Computed properties of BaInFeF6 (P3m1)

BaInFeF6 was built from BaInVF6 (P3m1) by replacing V by Fe.

We optimised the atoms and lattice with plane-wave PBEsol in our DFT code, keeping the symmetry. We then ran G0W0@r2SCAN (VASP) and LDA+U (GPAW; U = 4.0 eV on Fe 3d, U = 3.25 eV on V 3d) on the result.

Computing times, on virtual CPUs of a shared AMD EPYC server
Method | k-points | One run
PBEsol (our DFT code) | 6×6×7 | 72 s on 1 CPU
LDA+U (GPAW) | 6×6×7 | not given
r2SCAN (our DFT code) | 6×6×7 | 66 s on 1 CPU
HLE17 (VASP) | 6×6×7 | not given
HSEsol (our DFT code) | 6×6×7 | 2.3 min on 8 CPUs
HSE06 (our DFT code) | 6×6×7 | 2.5 min on 8 CPUs
HSE06 (VASP) | 6×6×8 | not given
G0W0@r2SCAN (VASP) | 3×3×4 | not given
G0W0+BSE (VASP) | 4×4×4 | not given
PBEsol+DMFT (w2dynamics) | 8×8×8 | not given
One run is the wall time to compute the 9-atom cell from scratch, at fixed geometry with those k-points, plus any analysis of its bands, orbitals and charges, which differs between methods. HSE06 (VASP) takes its exact exchange from every second k-point along each axis. The time of a method with +BSE in its name includes its semilocal bands and screening, but not the run whose gap it borrows. DMFT's k-points and times are for primitive cells, which can have fewer atoms, and one run covers its bands and all the iterations of its loop.

The G0W0@r2SCAN gap is rough, as its basis and k-mesh aren't fully converged. Bulk BaInFeF6 was computed with parallel spins. At its relaxed geometry under PBEsol, the lower of two antiparallel starts ends within 15 meV per magnetic atom, so the true order is left open.

data_BaInFeF6
_symmetry_space_group_name_H-M 'P3m1'
_symmetry_Int_Tables_number 156
_cell_length_a 5.758
_cell_length_b 5.758
_cell_length_c 4.599
_cell_angle_alpha 90
_cell_angle_beta 90
_cell_angle_gamma 120
loop_
_atom_site_label
_atom_site_fract_x
_atom_site_fract_y
_atom_site_fract_z
F1 0.5054 0.0108 0.9193
F2 0.3296 0.1648 0.4674
Fe1 0.6667 0.3333 0.6811
In1 0.3333 0.6667 0.4625
Ba1 0 0 0.9928

At 0 K, PBEsol finds a vibration that is very soft or unstable, though r2SCAN in our DFT code finds no imaginary vibration at the zone centre.

Band gap (eV): PBEsol gives 0.53, G0W0@r2SCAN gives 3.68, LDA+U gives 1.39
Formation energy (eV/atom): PBEsol gives −2.614
Spin moment per atom (μB): PBEsol gives 0.56, LDA+U gives 0.56
Volume per atom (Å³): PBEsol gives 14.67

In PBEsol the valence edge is mainly In s and F p; the conduction edge is mainly Fe d. The machine-learned potential MACE-MPA-0 disagrees on the volume per atom, giving 17.29 Å³. evGW@r2SCAN in the program VASP has no result, as its cycles of GW didn't settle. Dynamical mean-field theory (PBEsol+DMFT in w2dynamics; U = 7.2 eV and J = 0.82 eV on Fe d; a static U of 12 eV on F p) describes the paramagnet at 600 K. Such results depend on U and J, and a gap is typically 0.6 eV off. The paramagnet is an insulator, whose states are 1% Fe d just below the gap and 98% just above. It has a gap of about 4.0 eV and unscreened d moments of up to 4.8 μB. Excitons were added by the Bethe-Salpeter equation (G0W0+BSE, in VASP), on r2SCAN bands moved rigidly to the gap of G0W0@r2SCAN. In tests, such excitons' binding energies lay 10 to 90% above those of published calculations. The ions are held still. In a polar crystal their screening weakens the real binding, at times severalfold if it is well under 1 eV. In a magnet the binding energy is rough, and excitons that flip a spin are left out. The equation's k-mesh and limited bands can put its refractive index 5% off, or 10% near the absorption edge. Too narrow a borrowed gap puts the excitons too low by as much, and an index too high. In G0W0+BSE, the lowest direct exciton's binding energy is 1.16 eV, the lowest bright exciton's energy is 2.74 eV and the mean refractive index at 589 nm is 1.85. The binding energy counts from the smallest direct gap, and that exciton is dark or weak.